Relaxed structures: HfMoN2

In HfMoN2, every Hf atom was replaced by Ti, Zr or Nb. Each began in the structure of HfMoN2, and the atoms and the lattice relaxed within its symmetry.

HfMoN2 (P-6), relaxed in PBEsol (GPAW):
{"group": "P-6", "cell": {"a": 5.213, "c": 5.786}, "sites": [["Hf", "1e", "2/3", "1/3", 0], ["Hf", "2h", "1/3", "2/3", 0.2507], ["Mo", "1f", "2/3", "1/3", 0.5], ["Mo", "2g", 0, 0, 0.2531], ["N", "3j", 0.0625, 0.3209, 0], ["N", "3k", 0.0435, 0.3236, 0.5]]}

TiMoN2 (P-6), relaxed in PBEsol (GPAW):
{"group": "P-6", "cell": {"a": 5.055, "c": 5.562}, "sites": [["Mo", "1f", "2/3", "1/3", 0.5], ["Mo", "2g", 0, 0, 0.25], ["N", "3j", 0.0554, 0.3321, 0], ["N", "3k", 0.0538, 0.3338, 0.5], ["Ti", "1e", "2/3", "1/3", 0], ["Ti", "2h", "1/3", "2/3", 0.2492]]}

NbMoN2 (P-6), held on the lattice of HfMoN2, relaxed in PBEsol (GPAW):
{"group": "P-6", "cell": {"a": 5.213, "c": 5.786}, "sites": [["Mo", "1f", "2/3", "1/3", 0.5], ["Mo", "2g", 0, 0, 0.2497], ["N", "3j", 0.0551, 0.3315, 0], ["N", "3k", 0.0487, 0.3318, 0.5], ["Nb", "1e", "2/3", "1/3", 0], ["Nb", "2h", "1/3", "2/3", 0.2508]]}
